Crystal record: SrIrZn2 (R-3m)

The starting structure is a calculated one from the Alexandria database (agm003181423).

We optimised the atoms and lattice with plane-wave r2SCAN in VASP, keeping the symmetry. We then ran the hybrid HSE06 (VASP) on the result. For comparison we relaxed it with PBEsol (Quantum ESPRESSO) and the machine-learned potential SevenNet-0.

Computing times, on virtual CPUs of a shared Intel Xeon server
Method | k-points | One run
r2SCAN (VASP) | 12×12×12 | not given
PBEsol (Quantum ESPRESSO) | 12×12×12 | 79 s on 8 CPUs
r2SCAN+rVV10 (VASP) | 12×12×12 | not given
OFR2 (VASP) | 12×12×12 | not given
HSE06 (VASP) | 12×12×12 | not given
SevenNet-0 | n/a | under 1 s on 1 CPU
One run is the wall time to compute the 4-atom cell from scratch, at fixed geometry with those k-points, plus any analysis of its bands, orbitals and charges, which differs between methods. HSE06 (VASP) takes its exact exchange from every second k-point along each axis.

The Fermi velocity is from interpolated bands, which at times puts it 10 to 20% too low. HSE06 tends to make a metal's bands too wide and its moments too large, so a GGA is often nearer to measurement. The density of states is a broadened average over interpolated bands, and can be 20% or more from the value at the Fermi level itself.

The crystal is trigonal (R-3m). Its primitive cell in extended XYZ format, in Å:
4
Lattice="4.3244 0 0 -2.1622 -3.745 0 0 2.4967 -5.3245" pbc="T T T"
Zn 2.162 -1.248 -2.186
Zn 0 0 -3.138
Sr 0 0 0
Ir 2.162 1.248 -2.662

Formation energy (eV/atom): r2SCAN gives −0.346, PBEsol gives −0.235, SevenNet-0 gives −0.298
Volume per atom (Å³): r2SCAN gives 21.56, PBEsol gives 20.91, SevenNet-0 gives 21.01
Bulk modulus (GPa): SevenNet-0 gives 70
Density of states at E_F (states/eV per atom): r2SCAN gives 0.54, HSE06 gives 0.43, PBEsol gives 0.56
Shear modulus (GPa): SevenNet-0 gives 16
Debye temperature from elasticity (K): SevenNet-0 gives 169
Highest phonon at Γ (cm⁻¹): SevenNet-0 gives 164
Mean Fermi velocity (10⁵ m/s): r2SCAN gives 4.4, HSE06 gives 5.6, PBEsol gives 4.3

It has no band gap in r2SCAN. It has none in HSE06 either.

At 0 K, PBEsol in the program VASP finds no imaginary vibration at the zone centre, though SevenNet-0 finds a vibration that is very soft or unstable.